Crystal record: TiMo2AlN4 (P3m1)

This crystal was built from WMo2AlN4 (P3m1; itself made from WN by substitution) by replacing W by Ti.

We optimised the atoms and lattice with plane-wave r2SCAN in our DFT code, keeping the symmetry. We then ran the hybrid HSE06 (our DFT code) on the result. For comparison we relaxed it with PBEsol (our DFT code).

Computing times, on virtual CPUs of a shared AMD EPYC server
Method | k-points | One run
r2SCAN (our DFT code) | 14×14×3 | 57 s on 1 CPU
r2SCAN (GPAW) | 14×14×3 | not given
PBEsol (our DFT code) | 14×14×3 | 34 s on 1 CPU
MS1 (VASP) | 14×14×3 | not given
r2SCAN+SOC (our DFT code) | 14×14×3 | 2.3 min on 1 CPU
HSE06 (our DFT code) | 11×11×3 | 76 s on 4 CPUs
HISS+SOC (our DFT code) | 11×11×3 | 6.2 min on 12 CPUs
One run is the wall time to compute the 8-atom cell from scratch, at fixed geometry with those k-points, plus any analysis of its bands, orbitals and charges, which differs between methods.

HSE06 tends to make a metal's bands too wide and its moments too large, so a GGA is often nearer to measurement. The density of states is a broadened average over interpolated bands, and can be 20% or more from the value at the Fermi level itself.

{"space_group": "P3m1 (No. 156)", "abc_angstrom": [3.103, 3.103, 11.14], "angles": [90, 90, 120], "sites": [["N", "1b", 0.3333, 0.6667, 0.0277], ["N", "1c", 0.6667, 0.3333, 0.2519], ["N", "1b", 0.3333, 0.6667, 0.4847], ["N", "1c", 0.6667, 0.3333, 0.7596], ["Al", "1b", 0.3333, 0.6667, 0.1953], ["Mo", "1b", 0.3333, 0.6667, 0.6672], ["Mo", "1c", 0.6667, 0.3333, 0.9306], ["Ti", "1c", 0.6667, 0.3333, 0.433]]}

At 0 K, the machine-learned potential PET-OMAD-S finds no imaginary vibration in a supercell of 32 atoms.

Property | Method and value
Formation energy (eV/atom) | r2SCAN gives −0.889, PBEsol gives −0.855
Volume per atom (Å³) | r2SCAN gives 11.61, PBEsol gives 11.46
Bulk modulus (GPa) | PBEsol gives 239
Density of states at E_F (states/eV per atom) | r2SCAN gives 0.40, HSE06 gives 0.32, PBEsol gives 0.40
Shear modulus (GPa) | PBEsol gives 56
Debye temperature from elasticity (K) | PBEsol gives 462

It has no band gap in r2SCAN, and the states at the Fermi level are mainly Mo d. It has none in HSE06 or HISS+SOC either.